Relaxed structures: Pd3Te

Films of Pd3Te were cut with (100) or (110) faces. Each has the bulk's composition, and bare surfaces. The in-plane lattice was held at the bulk's, and all atoms relaxed.

Pd3Te (I-4), relaxed in PBEsol:
{"group": "I-4", "cell": {"a": 10.204, "c": 5.186}, "sites": [["Pd", "8g", 0.028, 0.1389, 0.7755], ["Pd", "8g", 0.0732, 0.6116, 0.9566], ["Pd", "8g", 0.1836, 0.7228, 0.5214], ["Te", "8g", 0.0373, 0.2219, 0.2778]]}

Pd3Te (I-4), relaxed in r2SCAN+SOC:
{"group": "I-4", "cell": {"a": 10.336, "c": 5.214}, "sites": [["Pd", "8g", 0.0299, 0.6394, 0.5248], ["Pd", "8g", 0.0726, 0.1114, 0.7103], ["Pd", "8g", 0.1799, 0.2219, 0.2712], ["Te", "8g", 0.0399, 0.7215, 0.0274]]}

The (110) surface of Pd3Te (I-4), 14.4 Å film, relaxed in r2SCAN:
32
Lattice="5.2077 0 0 -2.6038 7.3119 0 0 0 26.0768" pbc="T T F"
Pd 1.062 1.515 6.762
Te 3.693 2.282 6.919
Pd 0.336 4.193 6.961
Pd 1.386 6.95 7.198
Te -1.206 6.269 7.25
Pd 2.682 4.266 8.3
Pd 2.446 1.241 9.085
Pd -0.041 2.645 9.256
Pd 0.252 5.471 9.491
Pd -2.449 6.921 9.622
Pd 2.257 3.514 10.87
Te 3.966 1.383 11.162
Te -1.357 5.479 11.538
Pd 1.386 0.919 11.951
Pd 1.258 6.108 12.166
Pd -0.047 3.377 12.367
Pd 2.557 3.935 13.71
Pd 3.862 1.204 13.911
Pd -1.218 6.393 14.126
Te 1.246 1.833 14.539
Te 1.362 5.929 14.915
Pd -0.347 3.798 15.207
Pd 0.155 0.391 16.455
Pd 2.856 1.841 16.586
Pd 2.563 4.667 16.821
Pd -0.158 6.071 16.992
Pd 0.078 3.046 17.777
Te 1.397 1.043 18.827
Pd 3.99 0.362 18.879
Pd 2.939 3.119 19.116
Te 1.089 5.03 19.158
Pd -1.542 5.797 19.315

The (110) surface of Pd3Te (I-4), 14.4 Å film, relaxed in PBEsol:
32
Lattice="5.1855 0 0 -2.5927 7.2158 0 0 0 26.0768" pbc="T T F"
Pd 1.045 1.565 6.815
Te 3.666 2.311 6.959
Pd 0.359 4.197 7.036
Te -1.159 6.264 7.318
Pd 1.423 6.906 7.258
Pd 2.707 4.274 8.366
Pd 2.436 1.239 9.108
Pd -0.062 2.627 9.288
Pd 0.273 5.436 9.532
Pd -2.435 6.87 9.665
Pd 2.174 3.475 10.868
Te 3.926 1.388 11.197
Te -1.368 5.389 11.543
Pd 1.376 0.894 11.963
Pd 1.24 6.053 12.161
Pd -0.042 3.332 12.429
Pd 2.55 3.884 13.648
Pd 3.833 1.163 13.916
Pd -1.217 6.322 14.114
Te 1.224 1.827 14.534
Te 1.333 5.828 14.88
Pd -0.419 3.741 15.209
Pd 0.158 0.346 16.411
Pd 2.865 1.78 16.545
Pd 2.53 4.589 16.789
Pd -0.157 5.977 16.968
Pd 0.114 2.942 17.71
Pd 4.016 0.31 18.819
Te 1.434 0.952 18.758
Pd 2.951 3.019 19.041
Te 1.073 4.905 19.118
Pd -1.548 5.651 19.262

The (110) surface of Pd3Te (I-4), 14.4 Å film, relaxed in r2SCAN+SOC:
32
Lattice="5.2141 0 0 -2.607 7.3089 0 0 0 26.0768" pbc="T T F"
Pd 1.054 1.514 6.77
Te 3.691 2.278 6.91
Pd 0.333 4.188 6.965
Pd 1.387 6.941 7.204
Te -1.21 6.264 7.25
Pd 2.683 4.26 8.3
Pd 2.45 1.241 9.085
Pd -0.039 2.643 9.258
Pd 0.253 5.468 9.493
Pd -2.449 6.913 9.623
Pd 2.258 3.511 10.869
Te 3.975 1.379 11.162
Te -1.358 5.472 11.543
Pd 1.394 0.913 11.944
Pd 1.26 6.105 12.162
Pd -0.042 3.37 12.372
Pd 2.565 3.938 13.705
Pd 3.867 1.204 13.915
Pd -1.213 6.395 14.132
Te 1.249 1.837 14.533
Te 1.368 5.93 14.915
Pd -0.349 3.798 15.208
Pd 0.158 0.396 16.454
Pd 2.86 1.841 16.584
Pd 2.568 4.666 16.819
Pd -0.157 6.068 16.991
Pd 0.076 3.049 17.777
Te 1.397 1.045 18.827
Pd 3.994 0.368 18.873
Pd 2.94 3.121 19.112
Te 1.084 5.031 19.166
Pd -1.553 5.795 19.306
